Triclinic SrCa3Pd4In2 from first principles

This crystal was derived from Sr2Pd2In (C2/c) by replacing 75% of the Sr by Ca in an ordered pattern.

How was it computed?
The geometry is from r2SCAN (VASP, 450 eV cutoff). Values from PBEsol (VASP) and the machine-learned potential SevenNet-0 follow a separate relaxation.

Computing times, on virtual CPUs of a shared server
Method | k-points | One run
r2SCAN (VASP) | 7×7×4 | not given
r2SCAN (GPAW) | 7×7×4 | 13 min on 8 CPUs
PBEsol (VASP) | 7×7×4 | not given
SevenNet-0 | n/a | under 1 s on 1 CPU
One run is the wall time to compute the 10-atom cell from scratch, at fixed geometry with those k-points, plus any analysis of its bands, orbitals and charges, which differs between methods.

The density of states is a broadened average over interpolated bands, and can be 20% or more from the value at the Fermi level itself.

Where are the atoms?
data_SrCa3Pd4In2
_symmetry_space_group_name_H-M 'P1'
_symmetry_Int_Tables_number 1
_cell_length_a 5.828
_cell_length_b 5.868
_cell_length_c 8.221
_cell_angle_alpha 77.5
_cell_angle_beta 89.85
_cell_angle_gamma 60.63
loop_
_atom_site_label
_atom_site_fract_x
_atom_site_fract_y
_atom_site_fract_z
Ca1 0.7935 0.7042 0.6448
Sr1 0.4952 0.2964 0.8521
Ca2 0.2059 0.2974 0.3507
Ca3 0.5037 0.7003 0.1536
Pd1 0.0035 0.2658 0.0005
Pd2 0.2732 0.7364 0.4992
Pd3 0.9973 0.7296 0.0048
Pd4 0.7291 0.2723 0.4936
In1 0.144 0.0026 0.7477
In2 0.8546 0.995 0.2528

What is known of its stability?
At 0 K, SevenNet-0 finds no imaginary vibration in a supercell of 80 atoms. Its r2SCAN energy of mixing from Sr2Pd2In and Ca2Pd2In in the C2/c structure is +6 meV/atom.

What does the calculation predict?
Method | Formation energy (eV/atom) | Volume per atom (Å³) | Bulk modulus (GPa) | Density of states within 0.4 eV of E_F (states/eV per atom)
r2SCAN | −0.749 | 23.74 | n/a | 0.41
PBEsol | −0.685 | 23.02 | n/a | 0.44
SevenNet-0 | −0.705 | 24.30 | 54 | n/a

It has no band gap in r2SCAN.